Relaxed structures: Pb2ZrSnO6

The crystal structure of Pb2ZrSnO6 at 7.5 GPa was changed from Fm-3m to R3m or P4mm. The composition was held, and the atoms and the lattice relaxed at 7.5 GPa within each structure's symmetry.

Pb2ZrSnO6 (Fm-3m), at 7.5 GPa, relaxed in PBEsol (VASP):
{"group": "Fm-3m", "cell": {"a": 8.103}, "sites": [["O", "24e", 0, 0, 0.2515], ["Pb", "8c", 0.25, 0.25, 0.25], ["Sn", "4b", 0, 0, 0.5], ["Zr", "4a", 0, 0, 0]]}

Pb2ZrSnO6 (R3m), at 7.5 GPa, relaxed in PBEsol (VASP):
{"group": "R3m", "cell": {"a": 5.737, "c": 14.179}, "sites": [["O", "9b", 0.0144, 0.5072, 0.7528], ["O", "9b", 0.0164, 0.5082, 0.2511], ["Pb", "3a", 0, 0, 0.2192], ["Pb", "3a", 0, 0, 0.7214], ["Sn", "3a", 0, 0, 0.4909], ["Zr", "3a", 0, 0, 0.989]]}

Pb2ZrSnO6 (P4mm), at 7.5 GPa, relaxed in PBEsol (VASP):
{"group": "P4mm", "cell": {"a": 5.711, "c": 4.115}, "sites": [["O", "1a", 0, 0, 0.091], ["O", "1b", 0.5, 0.5, 0.0823], ["O", "4d", 0.2485, 0.2485, 0.6246], ["Pb", "2c", 0, 0.5, 0.0142], ["Sn", "1a", 0, 0, 0.5776], ["Zr", "1b", 0.5, 0.5, 0.5613]]}
